Crystal record: Ag5BiTe6 (C2/m)

The starting structure is a calculated one from the Alexandria database (agm003676879).

Structure relaxed by r2SCAN in our DFT code. Also run on that structure: the hybrid HSE06 (our DFT code). Relaxed separately: PBEsol (our DFT code) and the machine-learned potential MACE-MPA-0.

Computing times, on virtual CPUs of a shared AMD EPYC server
Method | k-points | One run
r2SCAN (our DFT code) | 6×6×5 | 1.9 min on 2 CPUs
r2SCAN (VASP) | 6×6×5 | not given
PBEsol (our DFT code) | 6×6×5 | 1.8 min on 1 CPU
SCAN+rVV10 (VASP) | 6×6×5 | not given
r2SCAN+SOC (our DFT code) | 6×6×5 | 1.8 min on 6 CPUs
HSE06 (our DFT code) | 6×6×5 | 2.5 min on 16 CPUs
MACE-MPA-0 | n/a | under 1 s on 1 CPU
One run is the wall time to compute the 12-atom cell from scratch, at fixed geometry with those k-points, plus any analysis of its bands, orbitals and charges, which differs between methods.

HSE06 tends to make a metal's bands too wide and its moments too large, so a GGA is often nearer to measurement. The density of states is a broadened average over interpolated bands, and can be 20% or more from the value at the Fermi level itself.

The crystal is monoclinic (C2/m). Its primitive cell in POSCAR format:
Ag5BiTe6
1.0
3.6563 -6.2913 -0.0035
3.6563 6.2913 -0.0035
-2.4971 0 6.8927
Ag Te Bi
5 6 1
Direct
0 0 0
0.6548 0.3452 0
0.3452 0.6548 0
0.8291 0.1709 0.5
0.1709 0.8291 0.5
0.2203 0.2203 0.7381
0.7797 0.7797 0.2619
0.915 0.5661 0.7689
0.085 0.4339 0.2311
0.4339 0.085 0.2311
0.5661 0.915 0.7689
0.5 0.5 0.5

Property | Method and value
Formation energy (eV/atom) | r2SCAN gives −0.059, PBEsol gives −0.035, MACE-MPA-0 gives −0.072
Volume per atom (Å³) | r2SCAN gives 26.42, PBEsol gives 24.96, MACE-MPA-0 gives 26.94
Bulk modulus (GPa) | PBEsol gives 69
Density of states within 0.4 eV of E_F (states/eV per atom) | r2SCAN gives 0.53, HSE06 gives 0.48, PBEsol gives 0.52
Shear modulus (GPa) | PBEsol gives 22
Debye temperature from elasticity (K) | PBEsol gives 185

It has no band gap in r2SCAN, and the states at the Fermi level are mainly Te p. It has none in HSE06 either.

At 0 K, PBEsol finds no imaginary vibration at the zone centre, though MACE-MPA-0 finds it unstable against strain.